Relaxed structures: UAs

In UAs, a fraction x of the U atoms was replaced by La. Every composition used one cell of 8 atoms with 4 of these sites, and the atoms and the lattice relaxed.

UAs (Fm-3m), spin-polarized, relaxed in rVV10 (our DFT code):
{"group": "Fm-3m", "cell": {"a": 5.854}, "sites": [["As", "4a", 0, 0, 0], ["U", "4b", 0, 0, 0.5]]}

UAs (Fm-3m), spin-polarized, relaxed in MS-PBEl (VASP):
{"group": "Fm-3m", "cell": {"a": 5.717}, "sites": [["As", "4a", 0, 0, 0], ["U", "4b", 0, 0, 0.5]]}

LaU3As4 (Pm-3m), spin-polarized, relaxed in r2SCAN (our DFT code):
{"group": "Pm-3m", "cell": {"a": 6.01}, "sites": [["As", "1a", 0, 0, 0], ["As", "3c", 0, 0.5, 0.5], ["La", "1b", 0.5, 0.5, 0.5], ["U", "3d", 0, 0, 0.5]]}

LaUAs2 (P4/mmm), spin-polarized, relaxed in r2SCAN (our DFT code):
{"group": "P4/mmm", "cell": {"a": 4.273, "c": 6.044}, "sites": [["As", "1a", 0, 0, 0], ["As", "1d", 0.5, 0.5, 0.5], ["La", "1c", 0.5, 0.5, 0], ["U", "1b", 0, 0, 0.5]]}

LaUAs2 (P4/mmm), spin-polarized, relaxed in MS-PBEl (VASP):
{"group": "P4/mmm", "cell": {"a": 4.24, "c": 5.973}, "sites": [["As", "1a", 0, 0, 0], ["As", "1d", 0.5, 0.5, 0.5], ["La", "1c", 0.5, 0.5, 0], ["U", "1b", 0, 0, 0.5]]}

La3UAs4 (Pm-3m), spin-polarized, relaxed in r2SCAN (our DFT code):
{"group": "Pm-3m", "cell": {"a": 6.137}, "sites": [["As", "1b", 0.5, 0.5, 0.5], ["As", "3d", 0, 0, 0.5], ["La", "3c", 0, 0.5, 0.5], ["U", "1a", 0, 0, 0]]}

LaAs (Fm-3m), relaxed in rVV10 (our DFT code):
{"group": "Fm-3m", "cell": {"a": 6.232}, "sites": [["As", "4a", 0, 0, 0], ["La", "4b", 0, 0, 0.5]]}

LaAs (Fm-3m), relaxed in MS-PBEl (VASP):
{"group": "Fm-3m", "cell": {"a": 6.192}, "sites": [["As", "4a", 0, 0, 0], ["La", "4b", 0, 0, 0.5]]}
